Pb4SnSSe4 (R3m)

The starting structure is that of Pb4SnSe5 (R-3m), with 1/5 of the Se replaced by S in one ordered arrangement.

Method
Our DFT code relaxed the cell in HSE06, with our DFT code's soft PAW datasets, plane waves to 420 eV, Gaussian smearing of 0.02 eV. A copy was also relaxed with r2SCAN (our DFT code) and the machine-learned potential PET-MAD-S 1.6.

Computing times, on virtual CPUs of a shared AMD EPYC server
Method | k-points | One run
HSE06 (our DFT code) | 7×7×7 | 93 s on 16 CPUs
r2SCAN (our DFT code) | 7×7×7 | 1.9 min on 2 CPUs
revTPSS (VASP) | 7×7×7 | not given
TASK (VASP) | 7×7×7 | not given
PET-MAD-S 1.6 | n/a | under 1 s on 1 CPU
One run is the wall time to compute the 10-atom cell from scratch, at fixed geometry with those k-points, plus any analysis of its bands, orbitals and charges, which differs between methods.

Spin-orbit coupling is left out of the properties listed below, though the crystal holds Pb. The formation energy's elemental references include the S8 molecule.

Structure
{"space_group": "R3m (No. 160, hexagonal axes)", "abc_angstrom": [4.313, 4.313, 52.832], "angles": [90, 90, 120], "sites": [["S", "3a", 0, 0, 0.6985], ["Se", "3a", 0, 0, 0.4995], ["Se", "3a", 0, 0, 0.0979], ["Se", "3a", 0, 0, 0.303], ["Se", "3a", 0, 0, 0.9011], ["Sn", "3a", 0, 0, 0.002], ["Pb", "3a", 0, 0, 0.6019], ["Pb", "3a", 0, 0, 0.2003], ["Pb", "3a", 0, 0, 0.7987], ["Pb", "3a", 0, 0, 0.397]]}

Properties
Band gap (eV): HSE06 gives 0.53, r2SCAN gives 0.40
Formation energy (eV/atom): HSE06 gives −0.552, r2SCAN gives −0.623, PET-MAD-S 1.6 gives −0.629
Volume per atom (Å³): HSE06 gives 28.37, r2SCAN gives 28.45, PET-MAD-S 1.6 gives 28.60

In HSE06 the gap is nearly direct. TASK in the program VASP disagrees on the band gap, giving 1.07 eV. Local-orbital PBEsol in the program PySCF disagrees on the band gap, giving 0.07 eV.

Stability
At 0 K, PET-MAD-S 1.6 finds it unstable, with imaginary vibration in a supercell of 40 atoms (down to 31i cm⁻¹).